Relaxed structures: Cd2OTe

Biaxial strain was applied to Cd2OTe in the (001) plane. Positive strain is tensile. Indices refer to the conventional cell of the ordered crystal (I-42d). The atoms and the rest of the lattice relaxed, so that the only stress is the imposed one.

Cd2OTe (I-42d), relaxed in HSE06:
{"group": "I-42d", "cell": {"a": 5.833, "c": 11.198}, "sites": [["Cd", "8d", 0.1583, 0.75, 0.125], ["O", "4a", 0, 0, 0], ["Te", "4b", 0, 0, 0.5]]}

Cd2OTe (I-42d), -1.5% biaxial strain in the (001) plane, relaxed in r2SCAN:
{"group": "I-42d", "cell": {"a": 5.71, "c": 11.586}, "sites": [["Cd", "8d", 0.1541, 0.75, 0.125], ["O", "4a", 0, 0, 0], ["Te", "4b", 0, 0, 0.5]]}

Cd2OTe (I-42d), -1.5% biaxial strain in the (001) plane, relaxed in PBEsol:
{"group": "I-42d", "cell": {"a": 5.679, "c": 11.46}, "sites": [["Cd", "8d", 0.156, 0.75, 0.125], ["O", "4a", 0, 0, 0], ["Te", "4b", 0, 0, 0.5]]}

Cd2OTe (I-42d), -1.5% biaxial strain in the (001) plane, relaxed in HSE06:
{"group": "I-42d", "cell": {"a": 5.745, "c": 11.458}, "sites": [["Cd", "8d", 0.1568, 0.75, 0.125], ["O", "4a", 0, 0, 0], ["Te", "4b", 0, 0, 0.5]]}

Cd2OTe (I-42d), +1.5% biaxial strain in the (001) plane, relaxed in r2SCAN:
{"group": "I-42d", "cell": {"a": 5.883, "c": 11.053}, "sites": [["Cd", "8d", 0.1574, 0.75, 0.125], ["O", "4a", 0, 0, 0], ["Te", "4b", 0, 0, 0.5]]}

Cd2OTe (I-42d), +1.5% biaxial strain in the (001) plane, relaxed in PBEsol:
{"group": "I-42d", "cell": {"a": 5.852, "c": 10.91}, "sites": [["Cd", "8d", 0.1594, 0.75, 0.125], ["O", "4a", 0, 0, 0], ["Te", "4b", 0, 0, 0.5]]}

Cd2OTe (I-42d), +1.5% biaxial strain in the (001) plane, relaxed in HSE06:
{"group": "I-42d", "cell": {"a": 5.92, "c": 10.925}, "sites": [["Cd", "8d", 0.1596, 0.75, 0.125], ["O", "4a", 0, 0, 0], ["Te", "4b", 0, 0, 0.5]]}

Cd2OTe (I-42d), +3% biaxial strain in the (001) plane, relaxed in r2SCAN:
{"group": "I-42d", "cell": {"a": 5.97, "c": 10.763}, "sites": [["Cd", "8d", 0.1589, 0.75, 0.125], ["O", "4a", 0, 0, 0], ["Te", "4b", 0, 0, 0.5]]}

Cd2OTe (I-42d), +3% biaxial strain in the (001) plane, relaxed in PBEsol:
{"group": "I-42d", "cell": {"a": 5.938, "c": 10.61}, "sites": [["Cd", "8d", 0.1609, 0.75, 0.125], ["O", "4a", 0, 0, 0], ["Te", "4b", 0, 0, 0.5]]}

Cd2OTe (I-42d), +3% biaxial strain in the (001) plane, relaxed in HSE06:
{"group": "I-42d", "cell": {"a": 6.008, "c": 10.634}, "sites": [["Cd", "8d", 0.1608, 0.75, 0.125], ["O", "4a", 0, 0, 0], ["Te", "4b", 0, 0, 0.5]]}

Cd2OTe (I-42d), +3% biaxial strain in the (001) plane, other dimensions held, relaxed in r2SCAN:
{"group": "I-42d", "cell": {"a": 5.97, "c": 11.327}, "sites": [["Cd", "8d", 0.1576, 0.75, 0.125], ["O", "4a", 0, 0, 0], ["Te", "4b", 0, 0, 0.5]]}

Cd2OTe (I-42d), +3% biaxial strain in the (001) plane, other dimensions held, relaxed in PBEsol:
{"group": "I-42d", "cell": {"a": 5.938, "c": 11.193}, "sites": [["Cd", "8d", 0.1597, 0.75, 0.125], ["O", "4a", 0, 0, 0], ["Te", "4b", 0, 0, 0.5]]}

Cd2OTe (I-42d), +3% biaxial strain in the (001) plane, other dimensions held, relaxed in HSE06:
{"group": "I-42d", "cell": {"a": 6.008, "c": 11.199}, "sites": [["Cd", "8d", 0.1601, 0.75, 0.125], ["O", "4a", 0, 0, 0], ["Te", "4b", 0, 0, 0.5]]}
